Relaxed structures: PtS2

In PtS2, every S atom was replaced by Se or Te. Each began in the structure of PtS2, and the atoms and the lattice relaxed within its symmetry.

PtSe2 (P-3m1), held on the lattice of PtS2, relaxed in r2SCAN+D3(BJ) (VASP):
{"group": "P-3m1", "cell": {"a": 3.552, "c": 5.078}, "sites": [["Pt", "1a", 0, 0, 0], ["Se", "2d", "1/3", "2/3", 0.2705]]}

PtSe2 (P-3m1), held on the lattice of PtS2, relaxed in rev-vdW-DF2 (VASP):
{"group": "P-3m1", "cell": {"a": 3.587, "c": 4.881}, "sites": [["Pt", "1a", 0, 0, 0], ["Se", "2d", "1/3", "2/3", 0.2815]]}
